Relaxed structures: CsC2O2

In CsC2O2, every Cs atom was replaced by Na or Rb. Each began in the structure of CsC2O2, and the atoms and the lattice relaxed within its symmetry.

CsC2O2 (C2/m), relaxed in PBEsol (VASP):
{"group": "C2/m", "cell": {"a": 11.167, "b": 7.005, "c": 4.769, "beta": 91.04}, "sites": [["C", "8j", 0.0491, 0.3944, 0.8979], ["Cs", "4i", 0.1542, 0, 0.2951], ["O", "8j", 0.1082, 0.2657, 0.7781]]}

CsC2O2 (C2/m), relaxed in OFR2 (VASP):
{"group": "C2/m", "cell": {"a": 10.897, "b": 6.981, "c": 4.767, "beta": 93.37}, "sites": [["C", "8j", 0.0482, 0.3935, 0.8958], ["Cs", "4i", 0.1543, 0, 0.2973], ["O", "8j", 0.1062, 0.2633, 0.7736]]}

NaC2O2 (C2/m), relaxed in OFR2 (VASP):
{"group": "C2/m", "cell": {"a": 12.364, "b": 6.221, "c": 3.375, "beta": 104.37}, "sites": [["C", "8j", 0.0617, 0.3814, 0.0644], ["Na", "4i", 0.1926, 0, 0.6906], ["O", "8j", 0.1414, 0.2473, 0.1471]]}

RbC2O2 (C2/m), relaxed in PBEsol (VASP):
{"group": "C2/m", "cell": {"a": 11.057, "b": 6.875, "c": 4.382, "beta": 90.77}, "sites": [["C", "8j", 0.0525, 0.3926, 0.8973], ["O", "8j", 0.116, 0.2619, 0.7769], ["Rb", "4i", 0.1607, 0, 0.295]]}

RbC2O2 (C2/m), relaxed in OFR2 (VASP) (doubtful: it relaxed to a cell whose proportions differ from the given one's by over 8%):
{"group": "C2/m", "cell": {"a": 10.346, "b": 6.777, "c": 4.528, "beta": 93.77}, "sites": [["C", "8j", 0.0512, 0.3904, 0.8924], ["O", "8j", 0.1126, 0.2557, 0.7668], ["Rb", "4i", 0.1537, 0, 0.2936]]}

RbC2O2 (C2/m), held on the lattice of CsC2O2, relaxed in PBEsol (VASP):
{"group": "C2/m", "cell": {"a": 11.167, "b": 7.004, "c": 4.769, "beta": 91.04}, "sites": [["C", "8j", 0.0515, 0.3942, 0.9041], ["O", "8j", 0.1137, 0.2655, 0.7918], ["Rb", "4i", 0.1592, 0, 0.2963]]}

RbC2O2 (C2/m), held on the lattice of CsC2O2, relaxed in OFR2 (VASP):
{"group": "C2/m", "cell": {"a": 10.898, "b": 6.981, "c": 4.767, "beta": 93.35}, "sites": [["C", "8j", 0.0501, 0.3933, 0.9], ["O", "8j", 0.1102, 0.2625, 0.7831], ["Rb", "4i", 0.155, 0, 0.2979]]}
